Na2MnFeF7 (Imma)

The starting structure is Materials Project mp-1210304.

Method
VASP relaxed the atoms and the lattice in PBE+U, with PBE PAW potentials (F, Na_pv, Mn_pv, Fe_pv), a 520 eV cutoff, Gaussian smearing of 0.05 eV, U = 3.9 eV on Mn d, U = 5.3 eV on Fe d and 4×4×4 k-points along the computed cell's own vectors. r2SCAN was run once at that geometry, with no U, from the same starting spins. The spins are collinear and spin–orbit coupling is left out, so no moment has an orbital part. An atom's moment is the part within a sphere round it, so the atoms' moments needn't add up to the cell's. In a test, such moments on V to Ni lay typically 0.2 to 0.4 μB from measured ordered moments. In a test, a search of spin orders like the one below ended with antiparallel spins for three in four known antiferromagnets, and with parallel ones for seven in eight ferromagnets.

Computing times, on virtual CPUs of a shared server
Method | k-points | Work | Runs | Total CPU time
PBE+U (VASP) | 4×4×4 | 1 cell of 22 atoms, relaxed | 6 | 3.5 h
r2SCAN (VASP) | 4×4×4 | 1 cell of 22 atoms, fixed geometry | 1 | 1.8 h
A total includes any relaxation, mostly from another method's geometry, and further runs for band edges, spin states, other properties or references, whose cells and meshes can differ.

The PBE+U formation energy is against the pure elements, each relaxed by the same method but with no U on Mn or Fe. It includes the fitted corrections of Wang et al. (2021) that the Materials Project uses: −0.462 eV for each F, −1.668 eV for each Mn and −2.256 eV for each Fe. In a test on known compounds, such values lay typically 0.05 eV per atom from measured enthalpies, and over 0.18 in one case of ten. It doesn't show whether the crystal is stable against other compounds.

Structure
The crystal is orthorhombic, Imma (No. 74), with a = 7.481 Å, b = 10.713 Å, c = 7.678 Å. These and the sites are of the conventional cell, and the computed one has 22 atoms.

Element | Site | Position | Spin moment in PBE+U (μB) | Spin moment in r2SCAN (μB)
F | 8h | 0, 0.0861, 0.2695 | −0.08 | −0.09
F | 16j | 0.1929, 0.1143, 0.5596 | −0.06 | −0.06
F | 4e | 0, 3/4, 0.1304 | 0.04 | 0.06
Na | 4a | 0, 0, 0 | 0.00 | 0.00
Na | 4c | 1/4, 1/4, 1/4 | 0.00 | 0.00
Mn | 4d | 1/4, 1/4, 3/4 | 4.64 | 4.52
Fe | 4b | 0, 0, 1/2 | −4.40 | −4.23

Results
Net spin moment of the 22-atom cell: PBE+U gives 0.00 μB, r2SCAN gives 0.00 μB
Formation energy: PBE+U gives −2.895 eV/atom
Volume: PBE+U gives 13.99 Å³ per atom

In PBE+U the state given has antiparallel spins that cancel, and a gap at the computed k-points. Its spins started with sizes of 5 μB on Mn and 5 μB on Fe. The crystal was first relaxed from a start with parallel spins, and two other patterns of signs were then tried at that geometry. The lower lay 56 meV per atom of Fe or Mn below the first state, so it was relaxed in its turn and is the one given. The first had parallel spins, with a net moment of 20.00 μB for this cell. An order that wasn't tried may lie lower. The relaxation kept the symmetry of the atoms and their starting spins. Any distortions of under 0.02 Å were then averaged out.